Relaxed structures: Mg4Sn3GeN8

In Mg4Sn3GeN8, every N atom was replaced by P, As or Sb. Each began in the structure of Mg4Sn3GeN8, and the atoms and the lattice relaxed within its symmetry.

Mg4Sn3GeN8 (P1), relaxed in SOGGA (VASP):
16
Lattice="5.7987 -0.0073 0.0012 -0.0088 6.816 -0.0049 0.0011 -0.0038 5.379" pbc="T T T"
Mg 0.532 0.853 0.009
Mg 3.347 2.528 0.008
Sn 0.457 4.265 0.03
Sn 3.349 6.016 0.021
N 0.658 0.857 2.105
N 3.327 2.398 2.117
N 0.402 4.227 2.097
N 3.283 6.11 2.103
Ge 2.431 0.849 2.722
Sn 5.314 2.473 2.721
Mg 2.412 4.249 2.699
Mg 5.321 5.995 2.701
N 2.446 0.841 4.591
N 5.329 2.54 4.788
N 2.418 4.278 4.798
N 5.303 5.962 4.787

Mg4Sn3GeSb8 (P1), relaxed in SOGGA (VASP):
16
Lattice="7.821 -0.0005 0.002 -0.0009 9.1431 -0.0097 0.0019 -0.0075 7.4425" pbc="T T T"
Mg 0.772 1.136 0.049
Mg 4.605 3.442 0.064
Sn 0.605 5.745 0.057
Sn 4.497 8.039 0.06
Sb 0.838 1.091 2.861
Sb 4.533 3.308 2.878
Sb 0.523 5.721 2.869
Sb 4.431 8.073 2.886
Ge 3.315 1.143 3.775
Sn 7.212 3.33 3.778
Mg 3.184 5.669 3.752
Mg 7.095 8.064 3.773
Sb 3.342 1.185 6.42
Sb 7.23 3.392 6.592
Sb 3.249 5.706 6.572
Sb 7.142 8.045 6.581
